Crystal record: TiIr3 (P63/mmc)

This crystal was modelled from TiRh3 (P63/mmc) by replacing Rh by Ir.

We optimised the atoms and lattice with plane-wave r2SCAN, keeping the symmetry. For comparison we relaxed it with PBEsol.

Computing times, on virtual CPUs of a shared AMD EPYC server
Method | k-points | One run
r2SCAN | 8×8×8 | 31 s on 1 CPU
PBEsol | 8×8×8 | 26 s on 1 CPU
r2SCAN+SOC | 8×8×8 | 50 s on 2 CPUs
HSE06 | 7×7×7 | 49 s on 6 CPUs
PBEsol+DMFT (w2dynamics) | 12×10×10 | not given
One run is the wall time to compute the 8-atom cell from scratch, at fixed geometry with those k-points, plus any analysis of its bands, orbitals and charges, which differs between methods. DMFT's k-points and times are for primitive cells, which can have fewer atoms, and one run covers its bands and all the iterations of its loop.

The resistivity is only the part that phonons cause in a perfect, ordered crystal, by the Boltzmann equation with harmonic phonons and no thermal expansion. In tests, half of 74 compounds measured 1.1 to 2 times r2SCAN's value, or 1.2 to 2.1 times PBEsol's, in part from their defects. A quarter measured more, carbides often several times as much, and a few about a third less than was computed. Spin-orbit coupling is left out, and can matter with Ir: in tests with Ta, W, Re, Ir and Pt, leaving it out put the resistivity 4 to 36% low. The mean over directions is the inverse of the mean conductivity, and is near a polycrystal's value.

Method | Formation energy (eV/atom) | Volume per atom (Å³) | Resistivity from phonons at 300 K (mean over directions), in μΩ cm | Bulk modulus (GPa)
r2SCAN | −0.726 | 14.33 | n/a | n/a
PBEsol | −0.668 | 14.12 | 36.1 | 320

It has no band gap in r2SCAN. It has none in HSE06 either. Dynamical mean-field theory (PBEsol+DMFT in w2dynamics; U = 3.7 eV and J = 0.57 eV on Ti d) describes the paramagnet at 600 K. Such results depend on U and J. The paramagnet is a Fermi liquid. It has a mass enhancement of 1.0 and no large unscreened d moment.

At 0 K, r2SCAN finds an imaginary vibration in a supercell of 96 atoms, which may only come from too few k-points, though PBEsol finds no imaginary vibration in a supercell of 96 atoms.

data_TiIr3
_symmetry_space_group_name_H-M 'P63/mmc'
_symmetry_Int_Tables_number 194
_cell_length_a 5.486
_cell_length_b 5.486
_cell_length_c 4.398
_cell_angle_alpha 90
_cell_angle_beta 90
_cell_angle_gamma 120
loop_
_atom_site_label
_atom_site_fract_x
_atom_site_fract_y
_atom_site_fract_z
Ti1 0.3333 0.6667 0.25
Ir1 0.3317 0.1659 0.25